Relaxed structures: K2SrTa2O7

In K2SrTa2O7, one O atom in 14 (site 1 of 3) was replaced by F, P or S. All runs used one cell of 24 atoms, in which the atoms and the lattice relaxed.

F substituting for O (site 1 of 3) in K2SrTa2O7 (I4/mmm), 1 in 14, spin-polarized, relaxed in r2SCAN (VASP):
{"group": "Cmmm", "cell": {"a": 5.628, "b": 21.93, "c": 5.626}, "sites": [["F", "2d", 0, 0, 0.5], ["K", "4i", 0, 0.1942, 0], ["K", "4j", 0, 0.309, 0.5], ["O", "2b", 0, 0.5, 0], ["O", "4i", 0, 0.3196, 0], ["O", "4j", 0, 0.1863, 0.5], ["O", "16r", 0.2465, 0.0862, 0.2536], ["Sr", "2a", 0, 0, 0], ["Sr", "2c", 0, 0.5, 0.5], ["Ta", "4i", 0, 0.4047, 0], ["Ta", "4j", 0, 0.1031, 0.5]]}

F substituting for O (site 1 of 3) in K2SrTa2O7 (I4/mmm), 1 in 14, spin-polarized, relaxed in PBEsol (GPAW):
{"group": "Cmmm", "cell": {"a": 5.615, "b": 21.794, "c": 5.614}, "sites": [["F", "2d", 0, 0, 0.5], ["K", "4i", 0, 0.1937, 0], ["K", "4j", 0, 0.3094, 0.5], ["O", "2b", 0, 0.5, 0], ["O", "4i", 0, 0.3189, 0], ["O", "4j", 0, 0.1868, 0.5], ["O", "16r", 0.2466, 0.086, 0.2535], ["Sr", "2a", 0, 0, 0], ["Sr", "2c", 0, 0.5, 0.5], ["Ta", "4i", 0, 0.4047, 0], ["Ta", "4j", 0, 0.1029, 0.5]]}

P substituting for O (site 1 of 3) in K2SrTa2O7 (I4/mmm), 1 in 14, relaxed in r2SCAN (VASP):
{"group": "Cmmm", "cell": {"a": 5.628, "b": 23.033, "c": 5.627}, "sites": [["K", "4i", 0, 0.1968, 0], ["K", "4j", 0, 0.3062, 0.5], ["O", "2b", 0, 0.5, 0], ["O", "4i", 0, 0.3179, 0], ["O", "4j", 0, 0.1899, 0.5], ["O", "16r", 0.2493, 0.0967, 0.2507], ["P", "2d", 0, 0, 0.5], ["Sr", "2a", 0, 0, 0], ["Sr", "2c", 0, 0.5, 0.5], ["Ta", "4i", 0, 0.3982, 0], ["Ta", "4j", 0, 0.1094, 0.5]]}

P substituting for O (site 1 of 3) in K2SrTa2O7 (I4/mmm), 1 in 14, relaxed in PBEsol (GPAW):
{"group": "Cmmm", "cell": {"a": 5.616, "b": 22.889, "c": 5.615}, "sites": [["K", "4i", 0, 0.1965, 0], ["K", "4j", 0, 0.3067, 0.5], ["O", "2b", 0, 0.5, 0], ["O", "4i", 0, 0.3179, 0], ["O", "4j", 0, 0.1906, 0.5], ["O", "16r", 0.2491, 0.0963, 0.251], ["P", "2d", 0, 0, 0.5], ["Sr", "2a", 0, 0, 0], ["Sr", "2c", 0, 0.5, 0.5], ["Ta", "4i", 0, 0.3989, 0], ["Ta", "4j", 0, 0.1094, 0.5]]}

S substituting for O (site 1 of 3) in K2SrTa2O7 (I4/mmm), 1 in 14, relaxed in r2SCAN (VASP):
{"group": "Cmmm", "cell": {"a": 5.628, "b": 22.898, "c": 5.626}, "sites": [["K", "4i", 0, 0.1964, 0], ["K", "4j", 0, 0.3065, 0.5], ["O", "2b", 0, 0.5, 0], ["O", "4i", 0, 0.3176, 0], ["O", "4j", 0, 0.1892, 0.5], ["O", "16r", 0.2492, 0.0963, 0.2509], ["S", "2d", 0, 0, 0.5], ["Sr", "2a", 0, 0, 0], ["Sr", "2c", 0, 0.5, 0.5], ["Ta", "4i", 0, 0.3984, 0], ["Ta", "4j", 0, 0.1088, 0.5]]}

S substituting for O (site 1 of 3) in K2SrTa2O7 (I4/mmm), 1 in 14, relaxed in PBEsol (GPAW):
{"group": "Cmmm", "cell": {"a": 5.617, "b": 22.75, "c": 5.615}, "sites": [["K", "4i", 0, 0.196, 0], ["K", "4j", 0, 0.307, 0.5], ["O", "2b", 0, 0.5, 0], ["O", "4i", 0, 0.3176, 0], ["O", "4j", 0, 0.1898, 0.5], ["O", "16r", 0.2491, 0.0959, 0.251], ["S", "2d", 0, 0, 0.5], ["Sr", "2a", 0, 0, 0], ["Sr", "2c", 0, 0.5, 0.5], ["Ta", "4i", 0, 0.3991, 0], ["Ta", "4j", 0, 0.1087, 0.5]]}
